Relaxed structures: Cr2TeO6

The outermost plane of O on both faces of a (001) film of Cr2TeO6 was replaced by S or Se. The film has 18 atoms in its cell. They relaxed, at the in-plane lattice that an earlier step gave it.

A (001) film of Cr2TeO6, about 9 Å thick, spin-polarized, relaxed in PBEsol (our DFT code):
18
Lattice="4.5466 0 0 0 4.5466 0 0 0 20.8052" pbc="T T F"
O 3.269 1.278 5.973
O 1.278 3.269 5.973
Cr 2.273 2.273 6.738
Te 0 0 8.077
O 1.444 1.444 8.137
O 3.102 3.102 8.137
O 3.67 0.876 9.599
O 0.876 3.67 9.599
Cr 2.273 2.273 9.669
Cr 0 0 11.136
O 1.397 1.397 11.206
O 3.15 3.15 11.206
O 3.717 0.829 12.669
Te 2.273 2.273 12.728
O 0.829 3.717 12.669
Cr 0 0 14.067
O 0.995 0.995 14.832
O 3.551 3.551 14.832

A (001) film of Cr2TeO6, about 9 Å thick, spin-polarized, relaxed in r2SCAN (VASP):
18
Lattice="4.5466 0 0 0 4.5466 0 0 0 20.8052" pbc="T T F"
O 3.276 1.271 5.918
O 1.271 3.276 5.918
Cr 2.273 2.273 6.693
Te 0 0 8.083
O 1.435 1.435 8.113
O 3.111 3.111 8.113
O 3.675 0.871 9.581
O 0.871 3.675 9.581
Cr 2.273 2.273 9.652
Cr 0 0 11.153
O 1.402 1.402 11.224
O 3.145 3.145 11.224
O 3.709 0.838 12.693
Te 2.273 2.273 12.722
O 0.838 3.709 12.693
Cr 0 0 14.112
O 1.003 1.003 14.888
O 3.544 3.544 14.888

A (001) film of Cr2TeO6, about 9 Å thick, with S for the outermost O, spin-polarized, relaxed in PBEsol (our DFT code):
18
Lattice="4.5466 0 0 0 4.5466 0 0 0 21.8587" pbc="T T F"
S 3.443 1.103 6.041
S 1.103 3.443 6.041
Cr 2.273 2.273 7.21
Te 0 0 8.623
O 1.452 1.452 8.633
O 3.095 3.095 8.633
O 3.664 0.882 10.161
Cr 2.273 2.273 10.175
O 0.882 3.664 10.161
Cr 0 0 11.684
O 1.391 1.391 11.698
O 3.156 3.156 11.698
O 3.725 0.822 13.225
Te 2.273 2.273 13.235
O 0.822 3.725 13.225
Cr 0 0 14.649
S 1.17 1.17 15.818
S 3.377 3.377 15.818

A (001) film of Cr2TeO6, about 9 Å thick, with S for the outermost O, spin-polarized, relaxed in r2SCAN (VASP):
18
Lattice="4.5466 0 0 0 4.5466 0 0 0 21.8587" pbc="T T F"
S 3.432 1.114 5.944
S 1.114 3.432 5.944
Cr 2.273 2.273 7.145
Te 0 0 8.642
O 1.441 1.441 8.597
O 3.106 3.106 8.597
O 3.672 0.874 10.136
Cr 2.273 2.273 10.146
O 0.874 3.672 10.136
Cr 0 0 11.713
O 1.399 1.399 11.723
O 3.148 3.148 11.723
Te 2.273 2.273 13.217
O 3.714 0.833 13.262
O 0.833 3.714 13.262
Cr 0 0 14.714
S 1.159 1.159 15.914
S 3.387 3.387 15.914

A (001) film of Cr2TeO6, about 9 Å thick, with Se for the outermost O, spin-polarized, relaxed in PBEsol (our DFT code):
18
Lattice="4.5466 0 0 0 4.5466 0 0 0 21.8587" pbc="T T F"
Se 3.103 1.444 5.196
Se 1.444 3.103 5.196
Cr 2.273 2.273 7.259
Te 0 0 8.561
O 1.439 1.439 8.67
O 3.108 3.108 8.67
O 3.676 0.87 10.156
Cr 2.273 2.273 10.211
O 0.87 3.676 10.156
Cr 0 0 11.648
O 1.403 1.403 11.702
O 3.144 3.144 11.702
O 3.712 0.834 13.189
O 0.834 3.712 13.189
Te 2.273 2.273 13.298
Cr 0 0 14.6
Se 0.829 0.829 16.663
Se 3.717 3.717 16.663

A (001) film of Cr2TeO6, about 9 Å thick, with Se for the outermost O, spin-polarized, relaxed in r2SCAN (VASP):
18
Lattice="4.5466 0 0 0 4.5466 0 0 0 21.8587" pbc="T T F"
Se 3.106 1.44 5.039
Se 1.44 3.106 5.039
Cr 2.273 2.273 7.143
Te 0 0 8.631
O 1.419 1.419 8.627
O 3.128 3.128 8.627
O 3.677 0.87 10.123
O 0.87 3.677 10.123
Cr 2.273 2.273 10.155
Cr 0 0 11.704
O 1.403 1.403 11.736
O 3.143 3.143 11.736
O 3.692 0.855 13.232
Te 2.273 2.273 13.228
O 0.855 3.692 13.232
Cr 0 0 14.716
Se 0.833 0.833 16.819
Se 3.713 3.713 16.819
